In2SnBr2I4 (C2/m)

In2SnBr2I4 was modelled from In2ZrBr2I4 (C2/m) by replacing Zr by Sn.

We optimised the atoms and lattice with plane-wave HSE06 in VASP, keeping the symmetry. For comparison we relaxed it with r2SCAN (VASP) and PBEsol (VASP).

Computing times, on virtual CPUs of a shared Intel Xeon server
Method | k-points | One run
HSE06 (VASP) | 2×2×2 | 3.7 min on 16 CPUs
PBEsol (VASP) | 4×4×4 | 2.6 min on 2 CPUs
r2SCAN (VASP) | 4×4×4 | 5.4 min on 4 CPUs
One run is the wall time to compute the 9-atom cell from scratch, at fixed geometry with those k-points, plus any analysis of its bands, orbitals and charges, which differs between methods. Semilocal runs correct the energies, forces and stresses of HSE06 (VASP) for a coarse k-mesh, and a single run's time leaves them out.

An atom moved by 1.0 Å as the cell relaxed, so its bonds may not be those that it was built with. A machine-learned potential finds that this structure, once disturbed, distorts and gains at least 6 meV per atom. Spin-orbit coupling is left out of the properties listed below, though the crystal holds I. The formation energy's elemental references include the Br2 molecule and the I2 molecule. The HSE06 k-mesh is coarse, which can put its gap about 0.05 eV off.

{"space_group": "C2/m (No. 12)", "abc_angstrom": [13.242, 8.185, 8.853], "angles": [90, 129.23, 90], "sites": [["Br", "4i", 0.2571, 0, 0.2222], ["Sn", "2a", 0, 0, 0], ["In", "4i", 0.7296, 0, 0.1218], ["I", "8j", 0.014, 0.2447, 0.2421]]}

In has 1 Br at 3.16 and 4 I at 3.46 to 3.78 Å; Sn has 2 Br at 2.64 and 4 I at 2.85 Å.

Property | HSE06 | r2SCAN | PBEsol
Band gap (eV) | 1.12 | 0.56 | 0.19
Formation energy (eV/atom) | −0.605 | −0.701 | −0.631
Volume per atom (Å³) | 41.29 | 39.01 | 35.75
Harmonic-mean electron mass (m_e) | 0.325 | 0.307 | n/a
Harmonic-mean hole mass (m_e) | 1.33 | 1.12 | n/a

In HSE06 the gap is indirect; the valence edge is mainly I p and In s; the conduction edge is mainly Sn s and I p. The machine-learned potential MACE-MPA-0 has no result, as it relaxes the parent to another structure.